Crystal record: PrRe2Fe6Ni4 (Immm)

The starting structure is that of YRe2Fe10 (Immm), with Y replaced by Pr, and the Fe on one of its sites replaced by Ni.

Method
VASP relaxed the atoms and the lattice in PBE, with PBE PAW potentials (Fe_pv, Ni_pv, Pr_3, Re), a 520 eV cutoff, Gaussian smearing of 0.1 eV and 6×6×6 k-points along the computed cell's own vectors. The spins are collinear and spin–orbit coupling is left out, so no moment has an orbital part. An atom's moment is the part within a sphere round it, so the atoms' moments needn't add up to the cell's. In a test, such moments on V to Ni lay typically 0.2 to 0.4 μB from measured ordered moments. In a test, a search of spin orders like the one below ended with antiparallel spins for three in four known antiferromagnets, and with parallel ones for seven in eight ferromagnets.

Computing times, on virtual CPUs of a shared Intel Xeon server
Method | k-points | Work | Runs | Total CPU time
PBE (VASP) | 6×6×6 | 1 cell of 13 atoms, relaxed | 6 | 7.8 h
A total includes any relaxation, mostly from another method's geometry, and further runs for band edges, spin states, other properties or references, whose cells and meshes can differ.

The 4f electrons of Pr are frozen in the core, as in Pr³⁺, so no computed moment includes theirs. By Hund's rules the free ion has 3.2 μB, from spin and orbit together, and a crystal's field can lower that. The PBE formation energy is against the pure elements, each relaxed by the same method, and has no fitted corrections. In a test on known compounds, such values lay typically 0.05 eV per atom from measured enthalpies, and over 0.18 in one case of ten. It doesn't show whether the crystal is stable against other compounds.

Structure
The crystal is orthorhombic (Immm). Its 13-atom cell in POSCAR format:
PrRe2Fe6Ni4
1.0
-2.376 4.2269 4.3078
2.376 -4.2269 4.3078
2.376 4.2269 -4.3078
Fe Ni Pr Re
6 4 1 2
Direct
0.782 0.5 0.282
0.218 0.5 0.718
0.7642 0.2642 0.5
0.2358 0.7358 0.5
0.3594 0 0.3594
0.6406 0 0.6406
0 0.5 0
0 0 0.5
0.5 0 0
0.5 0.5 0.5
0 0 0
0.3614 0.3614 0
0.6386 0.6386 0

Spin moments in μB, without the 4f electrons of Pr, in the same order of atoms:
PBE: 2.47 2.47 2.03 2.03 2.56 2.56 0.45 0.45 0.45 0.45 −0.14 −0.20 −0.20

Results
Net spin moment of the 13-atom cell, without the 4f electrons of Pr: PBE gives 14.99 μB
Formation energy: PBE gives 0.004 eV/atom
Volume: PBE gives 13.31 Å³ per atom

In PBE the state given has parallel spins, and no gap or one of under 0.1 eV. Its spins started with sizes of 3 μB on Fe and 1.5 μB on Ni. The crystal was first relaxed from a start with parallel spins, and two other patterns of signs were then tried at that geometry. The first state is the one given. The nearest other had antiparallel spins that don't cancel, with a net moment of 9.30 μB for this cell, and lay 29 meV per atom of Fe or Ni above it. An order that wasn't tried may lie lower. The relaxation kept the symmetry of the atoms and their starting spins. Any distortions of under 0.02 Å were then averaged out.